Relaxed structures: Sb4SeTe5

In Sb4SeTe5, every Sb atom was replaced by Sc, Ga or Bi. Each began in the structure of Sb4SeTe5, and the atoms and the lattice relaxed within its symmetry.

Sb4SeTe5 (R-3m), relaxed in r2SCAN+rVV10 (our DFT code):
{"group": "R-3m", "cell": {"a": 4.243, "c": 61.294}, "sites": [["Sb", "6c", 0, 0, 0.1992], ["Sb", "6c", 0, 0, 0.3046], ["Se", "3a", 0, 0, 0], ["Te", "3b", 0, 0, 0.5], ["Te", "6c", 0, 0, 0.1061], ["Te", "6c", 0, 0, 0.3901]]}

Sb4SeTe5 (R-3m), relaxed in rVV10 (our DFT code):
{"group": "R-3m", "cell": {"a": 4.345, "c": 60.798}, "sites": [["Sb", "6c", 0, 0, 0.2002], ["Sb", "6c", 0, 0, 0.3037], ["Se", "3a", 0, 0, 0], ["Te", "3b", 0, 0, 0.5], ["Te", "6c", 0, 0, 0.1046], ["Te", "6c", 0, 0, 0.3915]]}

Sb4SeTe5 (R-3m), relaxed in vdW-DF3-opt1 (Quantum ESPRESSO):
{"group": "R-3m", "cell": {"a": 4.259, "c": 59.465}, "sites": [["Sb", "6c", 0, 0, 0.2002], ["Sb", "6c", 0, 0, 0.3038], ["Se", "3a", 0, 0, 0], ["Te", "3b", 0, 0, 0.5], ["Te", "6c", 0, 0, 0.104], ["Te", "6c", 0, 0, 0.3919]]}

Sb4SeTe5 (R-3m), relaxed in LDA (CP2K):
{"group": "R-3m", "cell": {"a": 4.23, "c": 58.808}, "sites": [["Sb", "6c", 0, 0, 0.2002], ["Sb", "6c", 0, 0, 0.304], ["Se", "3a", 0, 0, 0], ["Te", "3b", 0, 0, 0.5], ["Te", "6c", 0, 0, 0.1039], ["Te", "6c", 0, 0, 0.3918]]}

Sc4SeTe5 (R-3m), relaxed in r2SCAN+rVV10 (our DFT code):
{"group": "R-3m", "cell": {"a": 4.06, "c": 60.33}, "sites": [["Sc", "6c", 0, 0, 0.1984], ["Sc", "6c", 0, 0, 0.3054], ["Se", "3a", 0, 0, 0], ["Te", "3b", 0, 0, 0.5], ["Te", "6c", 0, 0, 0.109], ["Te", "6c", 0, 0, 0.3875]]}

Sc4SeTe5 (R-3m), relaxed in rVV10 (our DFT code):
{"group": "R-3m", "cell": {"a": 4.097, "c": 60.451}, "sites": [["Sc", "6c", 0, 0, 0.1988], ["Sc", "6c", 0, 0, 0.3051], ["Se", "3a", 0, 0, 0], ["Te", "3b", 0, 0, 0.5], ["Te", "6c", 0, 0, 0.1084], ["Te", "6c", 0, 0, 0.3881]]}

Sc4SeTe5 (R-3m), relaxed in LDA (CP2K):
{"group": "R-3m", "cell": {"a": 3.96, "c": 58.821}, "sites": [["Sc", "6c", 0, 0, 0.1985], ["Sc", "6c", 0, 0, 0.3057], ["Se", "3a", 0, 0, 0], ["Te", "3b", 0, 0, 0.5], ["Te", "6c", 0, 0, 0.1078], ["Te", "6c", 0, 0, 0.3883]]}

Ga4SeTe5 (R-3m), unstable to distortion according to a learned potential, relaxed in r2SCAN+rVV10 (our DFT code):
{"group": "R-3m", "cell": {"a": 3.978, "c": 57.228}, "sites": [["Ga", "6c", 0, 0, 0.1996], ["Ga", "6c", 0, 0, 0.3036], ["Se", "3a", 0, 0, 0], ["Te", "3b", 0, 0, 0.5], ["Te", "6c", 0, 0, 0.1089], ["Te", "6c", 0, 0, 0.3875]]}

Ga4SeTe5 (R-3m), unstable to distortion according to a learned potential, relaxed in rVV10 (our DFT code):
{"group": "R-3m", "cell": {"a": 4.13, "c": 55.272}, "sites": [["Ga", "6c", 0, 0, 0.2007], ["Ga", "6c", 0, 0, 0.3025], ["Se", "3a", 0, 0, 0], ["Te", "3b", 0, 0, 0.5], ["Te", "6c", 0, 0, 0.1064], ["Te", "6c", 0, 0, 0.3902]]}

Ga4SeTe5 (R-3m), unstable to distortion according to a learned potential, relaxed in vdW-DF3-opt1 (Quantum ESPRESSO) (doubtful: it relaxed to a cell whose proportions differ from the given one's by over 8%):
{"group": "R-3m", "cell": {"a": 4.041, "c": 53.545}, "sites": [["Ga", "6c", 0, 0, 0.2005], ["Ga", "6c", 0, 0, 0.3027], ["Se", "3a", 0, 0, 0], ["Te", "3b", 0, 0, 0.5], ["Te", "6c", 0, 0, 0.1058], ["Te", "6c", 0, 0, 0.3909]]}

Ga4SeTe5 (R-3m), unstable to distortion according to a learned potential, relaxed in LDA (CP2K):
{"group": "R-3m", "cell": {"a": 3.987, "c": 53.728}, "sites": [["Ga", "6c", 0, 0, 0.2003], ["Ga", "6c", 0, 0, 0.3032], ["Se", "3a", 0, 0, 0], ["Te", "3b", 0, 0, 0.5], ["Te", "6c", 0, 0, 0.1063], ["Te", "6c", 0, 0, 0.39]]}

Bi4SeTe5 (R-3m), relaxed in r2SCAN+rVV10 (our DFT code):
{"group": "R-3m", "cell": {"a": 4.347, "c": 62.214}, "sites": [["Bi", "6c", 0, 0, 0.1998], ["Bi", "6c", 0, 0, 0.304], ["Se", "3a", 0, 0, 0], ["Te", "3b", 0, 0, 0.5], ["Te", "6c", 0, 0, 0.1057], ["Te", "6c", 0, 0, 0.3906]]}

Bi4SeTe5 (R-3m), relaxed in rVV10 (our DFT code):
{"group": "R-3m", "cell": {"a": 4.443, "c": 61.497}, "sites": [["Bi", "6c", 0, 0, 0.2006], ["Bi", "6c", 0, 0, 0.3033], ["Se", "3a", 0, 0, 0], ["Te", "3b", 0, 0, 0.5], ["Te", "6c", 0, 0, 0.104], ["Te", "6c", 0, 0, 0.3921]]}

Bi4SeTe5 (R-3m), relaxed in LDA (CP2K):
{"group": "R-3m", "cell": {"a": 4.325, "c": 59.536}, "sites": [["Bi", "6c", 0, 0, 0.2007], ["Bi", "6c", 0, 0, 0.3034], ["Se", "3a", 0, 0, 0], ["Te", "3b", 0, 0, 0.5], ["Te", "6c", 0, 0, 0.1035], ["Te", "6c", 0, 0, 0.3924]]}

Ga4SeTe5 (R-3m), held on the lattice of Sb4SeTe5, relaxed in r2SCAN+rVV10 (our DFT code):
{"group": "R-3m", "cell": {"a": 4.24, "c": 61.454}, "sites": [["Ga", "6c", 0, 0, 0.1974], ["Ga", "6c", 0, 0, 0.3051], ["Se", "3a", 0, 0, 0], ["Te", "3b", 0, 0, 0.5], ["Te", "6c", 0, 0, 0.1145], ["Te", "6c", 0, 0, 0.3824]]}

Ga4SeTe5 (R-3m), held on the lattice of Sb4SeTe5, relaxed in rVV10 (our DFT code):
{"group": "R-3m", "cell": {"a": 4.342, "c": 60.862}, "sites": [["Ga", "6c", 0, 0, 0.1991], ["Ga", "6c", 0, 0, 0.304], ["Se", "3a", 0, 0, 0], ["Te", "3b", 0, 0, 0.5], ["Te", "6c", 0, 0, 0.1117], ["Te", "6c", 0, 0, 0.3848]]}

Ga4SeTe5 (R-3m), held on the lattice of Sb4SeTe5, relaxed in LDA (CP2K):
{"group": "R-3m", "cell": {"a": 4.226, "c": 58.965}, "sites": [["Ga", "6c", 0, 0, 0.1981], ["Ga", "6c", 0, 0, 0.3049], ["Se", "3a", 0, 0, 0], ["Te", "3b", 0, 0, 0.5], ["Te", "6c", 0, 0, 0.1128], ["Te", "6c", 0, 0, 0.3838]]}
